Relaxed structures: MgGeN2

A uniaxial stress strained MgGeN2 along [0001]. Positive strain is tensile. Indices refer to the conventional cell of the ordered crystal (R3m). The atoms and the rest of the lattice relaxed, so that the only stress is the imposed one.

MgGeN2 (R3m), relaxed in r2SCAN (VASP):
{"group": "R3m", "cell": {"a": 3.199, "c": 16.152}, "sites": [["Ge", "3a", 0, 0, 0.5083], ["Mg", "3a", 0, 0, 0.996], ["N", "3a", 0, 0, 0.1285], ["N", "3a", 0, 0, 0.6171]]}

MgGeN2 (R3m), relaxed in rev-vdW-DF2 (VASP):
{"group": "R3m", "cell": {"a": 3.22, "c": 16.228}, "sites": [["Ge", "3a", 0, 0, 0.4916], ["Mg", "3a", 0, 0, 0.0039], ["N", "3a", 0, 0, 0.3826], ["N", "3a", 0, 0, 0.8719]]}

MgGeN2 (R3m), relaxed in TPSS (VASP):
{"group": "R3m", "cell": {"a": 3.207, "c": 16.213}, "sites": [["Ge", "3a", 0, 0, 0.4917], ["Mg", "3a", 0, 0, 0.0037], ["N", "3a", 0, 0, 0.3828], ["N", "3a", 0, 0, 0.8718]]}

MgGeN2 (R3m), relaxed in HSE06 (VASP):
{"group": "R3m", "cell": {"a": 3.188, "c": 16.151}, "sites": [["Ge", "3a", 0, 0, 0.4917], ["Mg", "3a", 0, 0, 0.004], ["N", "3a", 0, 0, 0.3834], ["N", "3a", 0, 0, 0.8709]]}

MgGeN2 (R3m), relaxed in r2SCAN50 (VASP):
{"group": "R3m", "cell": {"a": 3.148, "c": 15.998}, "sites": [["Ge", "3a", 0, 0, 0.5079], ["Mg", "3a", 0, 0, 0.9962], ["N", "3a", 0, 0, 0.1298], ["N", "3a", 0, 0, 0.6161]]}

MgGeN2 (R3m), relaxed in AM05 (SIESTA):
{"group": "R3m", "cell": {"a": 3.226, "c": 16.335}, "sites": [["Ge", "3a", 0, 0, 0.5087], ["Mg", "3a", 0, 0, 0.996], ["N", "3a", 0, 0, 0.1281], ["N", "3a", 0, 0, 0.6173]]}

MgGeN2 (R3m), -0.5% uniaxial strain along [0001], relaxed in r2SCAN (VASP):
{"group": "R3m", "cell": {"a": 3.201, "c": 16.071}, "sites": [["Ge", "3a", 0, 0, 0.5081], ["Mg", "3a", 0, 0, 0.996], ["N", "3a", 0, 0, 0.1285], ["N", "3a", 0, 0, 0.6174]]}

MgGeN2 (R3m), -0.5% uniaxial strain along [0001], relaxed in PBEsol (Quantum ESPRESSO):
{"group": "R3m", "cell": {"a": 3.202, "c": 16.133}, "sites": [["Ge", "3a", 0, 0, 0.4918], ["Mg", "3a", 0, 0, 0.0038], ["N", "3a", 0, 0, 0.3828], ["N", "3a", 0, 0, 0.8715]]}

MgGeN2 (R3m), -0.5% uniaxial strain along [0001], relaxed in rev-vdW-DF2 (VASP):
{"group": "R3m", "cell": {"a": 3.223, "c": 16.147}, "sites": [["Ge", "3a", 0, 0, 0.4918], ["Mg", "3a", 0, 0, 0.0039], ["N", "3a", 0, 0, 0.3823], ["N", "3a", 0, 0, 0.872]]}

MgGeN2 (R3m), -0.5% uniaxial strain along [0001], relaxed in TPSS (VASP):
{"group": "R3m", "cell": {"a": 3.21, "c": 16.132}, "sites": [["Ge", "3a", 0, 0, 0.5081], ["Mg", "3a", 0, 0, 0.9962], ["N", "3a", 0, 0, 0.1281], ["N", "3a", 0, 0, 0.6175]]}

MgGeN2 (R3m), -0.5% uniaxial strain along [0001], relaxed in HSE06 (VASP):
{"group": "R3m", "cell": {"a": 3.191, "c": 16.07}, "sites": [["Ge", "3a", 0, 0, 0.5081], ["Mg", "3a", 0, 0, 0.996], ["N", "3a", 0, 0, 0.1291], ["N", "3a", 0, 0, 0.6169]]}

MgGeN2 (R3m), -0.5% uniaxial strain along [0001], relaxed in r2SCAN50 (VASP):
{"group": "R3m", "cell": {"a": 3.15, "c": 15.918}, "sites": [["Ge", "3a", 0, 0, 0.4923], ["Mg", "3a", 0, 0, 0.0038], ["N", "3a", 0, 0, 0.3836], ["N", "3a", 0, 0, 0.8703]]}

MgGeN2 (R3m), -0.5% uniaxial strain along [0001], relaxed in AM05 (SIESTA):
{"group": "R3m", "cell": {"a": 3.229, "c": 16.253}, "sites": [["Ge", "3a", 0, 0, 0.4915], ["Mg", "3a", 0, 0, 0.0041], ["N", "3a", 0, 0, 0.3825], ["N", "3a", 0, 0, 0.872]]}

MgGeN2 (R3m), +0.5% uniaxial strain along [0001], relaxed in r2SCAN (VASP):
{"group": "R3m", "cell": {"a": 3.196, "c": 16.232}, "sites": [["Ge", "3a", 0, 0, 0.5085], ["Mg", "3a", 0, 0, 0.996], ["N", "3a", 0, 0, 0.1286], ["N", "3a", 0, 0, 0.6168]]}

MgGeN2 (R3m), +0.5% uniaxial strain along [0001], relaxed in PBEsol (Quantum ESPRESSO):
{"group": "R3m", "cell": {"a": 3.197, "c": 16.295}, "sites": [["Ge", "3a", 0, 0, 0.4914], ["Mg", "3a", 0, 0, 0.0038], ["N", "3a", 0, 0, 0.3833], ["N", "3a", 0, 0, 0.8714]]}

MgGeN2 (R3m), +0.5% uniaxial strain along [0001], relaxed in rev-vdW-DF2 (VASP):
{"group": "R3m", "cell": {"a": 3.217, "c": 16.309}, "sites": [["Ge", "3a", 0, 0, 0.4914], ["Mg", "3a", 0, 0, 0.0039], ["N", "3a", 0, 0, 0.3829], ["N", "3a", 0, 0, 0.8719]]}

MgGeN2 (R3m), +0.5% uniaxial strain along [0001], relaxed in TPSS (VASP):
{"group": "R3m", "cell": {"a": 3.204, "c": 16.294}, "sites": [["Ge", "3a", 0, 0, 0.4915], ["Mg", "3a", 0, 0, 0.0037], ["N", "3a", 0, 0, 0.383], ["N", "3a", 0, 0, 0.8718]]}

MgGeN2 (R3m), +0.5% uniaxial strain along [0001], relaxed in HSE06 (VASP):
{"group": "R3m", "cell": {"a": 3.186, "c": 16.232}, "sites": [["Ge", "3a", 0, 0, 0.5085], ["Mg", "3a", 0, 0, 0.996], ["N", "3a", 0, 0, 0.1292], ["N", "3a", 0, 0, 0.6163]]}

MgGeN2 (R3m), +0.5% uniaxial strain along [0001], relaxed in r2SCAN50 (VASP):
{"group": "R3m", "cell": {"a": 3.146, "c": 16.078}, "sites": [["Ge", "3a", 0, 0, 0.5081], ["Mg", "3a", 0, 0, 0.9962], ["N", "3a", 0, 0, 0.1299], ["N", "3a", 0, 0, 0.6159]]}

MgGeN2 (R3m), +0.5% uniaxial strain along [0001], relaxed in AM05 (SIESTA):
{"group": "R3m", "cell": {"a": 3.224, "c": 16.417}, "sites": [["Ge", "3a", 0, 0, 0.4911], ["Mg", "3a", 0, 0, 0.004], ["N", "3a", 0, 0, 0.383], ["N", "3a", 0, 0, 0.8718]]}

MgGeN2 (R3m), +1% uniaxial strain along [0001], relaxed in r2SCAN (VASP):
{"group": "R3m", "cell": {"a": 3.194, "c": 16.313}, "sites": [["Ge", "3a", 0, 0, 0.4913], ["Mg", "3a", 0, 0, 0.004], ["N", "3a", 0, 0, 0.3834], ["N", "3a", 0, 0, 0.8713]]}

MgGeN2 (R3m), +1% uniaxial strain along [0001], relaxed in PBEsol (Quantum ESPRESSO):
{"group": "R3m", "cell": {"a": 3.194, "c": 16.376}, "sites": [["Ge", "3a", 0, 0, 0.4913], ["Mg", "3a", 0, 0, 0.0038], ["N", "3a", 0, 0, 0.3836], ["N", "3a", 0, 0, 0.8713]]}

MgGeN2 (R3m), +1% uniaxial strain along [0001], relaxed in rev-vdW-DF2 (VASP):
{"group": "R3m", "cell": {"a": 3.215, "c": 16.39}, "sites": [["Ge", "3a", 0, 0, 0.5088], ["Mg", "3a", 0, 0, 0.9961], ["N", "3a", 0, 0, 0.1282], ["N", "3a", 0, 0, 0.6169]]}

MgGeN2 (R3m), +1% uniaxial strain along [0001], relaxed in TPSS (VASP):
{"group": "R3m", "cell": {"a": 3.202, "c": 16.375}, "sites": [["Ge", "3a", 0, 0, 0.5087], ["Mg", "3a", 0, 0, 0.9963], ["N", "3a", 0, 0, 0.1283], ["N", "3a", 0, 0, 0.6167]]}

MgGeN2 (R3m), +1% uniaxial strain along [0001], relaxed in HSE06 (VASP):
{"group": "R3m", "cell": {"a": 3.184, "c": 16.312}, "sites": [["Ge", "3a", 0, 0, 0.5086], ["Mg", "3a", 0, 0, 0.9959], ["N", "3a", 0, 0, 0.1293], ["N", "3a", 0, 0, 0.6161]]}

MgGeN2 (R3m), +1% uniaxial strain along [0001], relaxed in r2SCAN50 (VASP):
{"group": "R3m", "cell": {"a": 3.143, "c": 16.158}, "sites": [["Ge", "3a", 0, 0, 0.4917], ["Mg", "3a", 0, 0, 0.0039], ["N", "3a", 0, 0, 0.3844], ["N", "3a", 0, 0, 0.87]]}

MgGeN2 (R3m), +1% uniaxial strain along [0001], relaxed in AM05 (SIESTA):
{"group": "R3m", "cell": {"a": 3.222, "c": 16.498}, "sites": [["Ge", "3a", 0, 0, 0.491], ["Mg", "3a", 0, 0, 0.004], ["N", "3a", 0, 0, 0.3833], ["N", "3a", 0, 0, 0.8717]]}

MgGeN2 (R3m), +1% uniaxial strain along [0001], other dimensions held, relaxed in r2SCAN (VASP):
{"group": "R3m", "cell": {"a": 3.199, "c": 16.313}, "sites": [["Ge", "3a", 0, 0, 0.5087], ["Mg", "3a", 0, 0, 0.996], ["N", "3a", 0, 0, 0.1287], ["N", "3a", 0, 0, 0.6166]]}

MgGeN2 (R3m), +1% uniaxial strain along [0001], other dimensions held, relaxed in PBEsol (Quantum ESPRESSO):
{"group": "R3m", "cell": {"a": 3.2, "c": 16.376}, "sites": [["Ge", "3a", 0, 0, 0.5087], ["Mg", "3a", 0, 0, 0.9961], ["N", "3a", 0, 0, 0.1287], ["N", "3a", 0, 0, 0.6164]]}

MgGeN2 (R3m), +1% uniaxial strain along [0001], other dimensions held, relaxed in rev-vdW-DF2 (VASP):
{"group": "R3m", "cell": {"a": 3.22, "c": 16.39}, "sites": [["Ge", "3a", 0, 0, 0.5088], ["Mg", "3a", 0, 0, 0.9961], ["N", "3a", 0, 0, 0.1282], ["N", "3a", 0, 0, 0.6169]]}

MgGeN2 (R3m), +1% uniaxial strain along [0001], other dimensions held, relaxed in TPSS (VASP):
{"group": "R3m", "cell": {"a": 3.207, "c": 16.375}, "sites": [["Ge", "3a", 0, 0, 0.4913], ["Mg", "3a", 0, 0, 0.0038], ["N", "3a", 0, 0, 0.3832], ["N", "3a", 0, 0, 0.8717]]}

MgGeN2 (R3m), +1% uniaxial strain along [0001], other dimensions held, relaxed in HSE06 (VASP):
{"group": "R3m", "cell": {"a": 3.188, "c": 16.312}, "sites": [["Ge", "3a", 0, 0, 0.4914], ["Mg", "3a", 0, 0, 0.0041], ["N", "3a", 0, 0, 0.3839], ["N", "3a", 0, 0, 0.8706]]}

MgGeN2 (R3m), +1% uniaxial strain along [0001], other dimensions held, relaxed in r2SCAN50 (VASP):
{"group": "R3m", "cell": {"a": 3.148, "c": 16.158}, "sites": [["Ge", "3a", 0, 0, 0.5083], ["Mg", "3a", 0, 0, 0.996], ["N", "3a", 0, 0, 0.13], ["N", "3a", 0, 0, 0.6156]]}

MgGeN2 (R3m), +1% uniaxial strain along [0001], other dimensions held, relaxed in AM05 (SIESTA):
{"group": "R3m", "cell": {"a": 3.226, "c": 16.498}, "sites": [["Ge", "3a", 0, 0, 0.491], ["Mg", "3a", 0, 0, 0.0041], ["N", "3a", 0, 0, 0.3832], ["N", "3a", 0, 0, 0.8717]]}
